Relaxed structures: SnMoS4

The amount of Cl in SnMoS4 was varied, by putting it in place of one S atom (next to 3 Sn) in cells of 24 and 6 atoms. In each cell the atoms and the lattice relaxed.

SnMoS4 (P-6m2), relaxed in LDA (CP2K):
{"group": "P-6m2", "cell": {"a": 3.341, "c": 11.647}, "sites": [["Mo", "1b", 0, 0, 0.5], ["S", "2g", 0, 0, 0.1398], ["S", "2h", "1/3", "2/3", 0.3719], ["Sn", "1c", "1/3", "2/3", 0]]}

Cl substituting for S (next to 3 Sn) in SnMoS4 (P-6m2), 6.25% Cl, relaxed in r2SCAN+D3(BJ) (VASP):
{"group": "P3m1", "cell": {"a": 6.727, "c": 12.45}, "sites": [["Cl", "1a", 0, 0, 0.1534], ["Mo", "1a", 0, 0, 0.4999], ["Mo", "3d", 0.5, 0, 0.5008], ["S", "1a", 0, 0, 0.89], ["S", "1c", "2/3", "1/3", 0.3805], ["S", "1c", "2/3", "1/3", 0.621], ["S", "3d", 0.0083, 0.5042, 0.8589], ["S", "3d", 0.1661, 0.3323, 0.6208], ["S", "3d", 0.1673, 0.3346, 0.3803], ["S", "3d", 0.5074, 0.0147, 0.1298], ["Sn", "1c", "2/3", "1/3", 0.98], ["Sn", "3d", 0.1757, 0.3515, 0.001]]}

Cl substituting for S (next to 3 Sn) in SnMoS4 (P-6m2), 6.25% Cl, relaxed in PBE+D3(BJ) (GPAW):
{"group": "P3m1", "cell": {"a": 6.704, "c": 12.215}, "sites": [["Cl", "1a", 0, 0, 0.1566], ["Mo", "1a", 0, 0, 0.5006], ["Mo", "3d", 0, 0.5, 0.5018], ["S", "1a", 0, 0, 0.8849], ["S", "1c", "2/3", "1/3", 0.3786], ["S", "1c", "2/3", "1/3", 0.6248], ["S", "3d", 0.0104, 0.5052, 0.854], ["S", "3d", 0.166, 0.332, 0.6245], ["S", "3d", 0.1675, 0.335, 0.3783], ["S", "3d", 0.5093, 0.0186, 0.1329], ["Sn", "1c", "2/3", "1/3", 0.9771], ["Sn", "3d", 0.1754, 0.3508, 0.001]]}

Cl substituting for S (next to 3 Sn) in SnMoS4 (P-6m2), 6.25% Cl, relaxed in rVV10 (VASP):
{"group": "P3m1", "cell": {"a": 6.849, "c": 12.448}, "sites": [["Cl", "1a", 0, 0, 0.1581], ["Mo", "1a", 0, 0, 0.5001], ["Mo", "3d", 0.0001, 0.5, 0.5011], ["S", "1a", 0, 0, 0.8875], ["S", "1c", "2/3", "1/3", 0.3793], ["S", "1c", "2/3", "1/3", 0.6228], ["S", "3d", 0.0119, 0.506, 0.8556], ["S", "3d", 0.166, 0.3321, 0.6225], ["S", "3d", 0.1675, 0.3349, 0.3791], ["S", "3d", 0.5097, 0.0194, 0.132], ["Sn", "1c", "2/3", "1/3", 0.9749], ["Sn", "3d", 0.1752, 0.3505, 0.0022]]}

Cl substituting for S (next to 3 Sn) in SnMoS4 (P-6m2), 6.25% Cl, relaxed in LDA (CP2K):
{"group": "P3m1", "cell": {"a": 6.647, "c": 12.031}, "sites": [["Cl", "1a", 0, 0, 0.1606], ["Mo", "1a", 0, 0, 0.5004], ["Mo", "3d", 0.0001, 0.5001, 0.5015], ["S", "1a", 0, 0, 0.8866], ["S", "1c", "2/3", "1/3", 0.3772], ["S", "1c", "2/3", "1/3", 0.6259], ["S", "3d", 0.0121, 0.5061, 0.8528], ["S", "3d", 0.1661, 0.3321, 0.6255], ["S", "3d", 0.1675, 0.3351, 0.3768], ["S", "3d", 0.5106, 0.0213, 0.1334], ["Sn", "1c", "2/3", "1/3", 0.974], ["Sn", "3d", 0.1758, 0.3516, 0.0018]]}

Cl substituting for S (next to 3 Sn) in SnMoS4 (P-6m2), 25% Cl, relaxed in r2SCAN+D3(BJ) (VASP):
6
Lattice="3.3629 0 0 -1.6814 2.9123 0 0 0 12.6634" pbc="T T T"
Cl 0 1.942 1.842
S 1.681 0.971 4.865
Mo 0 1.942 6.363
S 1.681 0.971 7.858
S 0 1.942 10.895
Sn 1.681 0.971 12.499

Cl substituting for S (next to 3 Sn) in SnMoS4 (P-6m2), 25% Cl, relaxed in PBE+D3(BJ) (GPAW):
6
Lattice="3.3484 0 0 -1.6742 2.8998 0 0 0 12.516" pbc="T T T"
Cl 0 1.933 1.84
S 1.674 0.967 4.802
Mo 0 1.933 6.308
S 1.674 0.967 7.811
S 0 1.933 10.708
Sn 1.674 0.967 12.337

Cl substituting for S (next to 3 Sn) in SnMoS4 (P-6m2), 25% Cl, relaxed in rVV10 (VASP):
6
Lattice="3.4262 0 0 -1.7131 2.9672 0 0 0 12.657" pbc="T T T"
Cl 0 1.978 1.893
S 1.713 0.989 4.839
Mo 0 1.978 6.352
S 1.713 0.989 7.864
S 0 1.978 10.855
Sn 1.713 0.989 12.496

Cl substituting for S (next to 3 Sn) in SnMoS4 (P-6m2), 25% Cl, relaxed in LDA (CP2K):
6
Lattice="3.3175 0 0 -1.6588 2.8731 0 0 0 12.277" pbc="T T T"
Cl 0 1.915 1.847
S 1.659 0.958 4.669
Mo 0 1.915 6.167
S 1.659 0.958 7.662
S 0 1.915 10.512
Sn 1.659 0.958 12.112
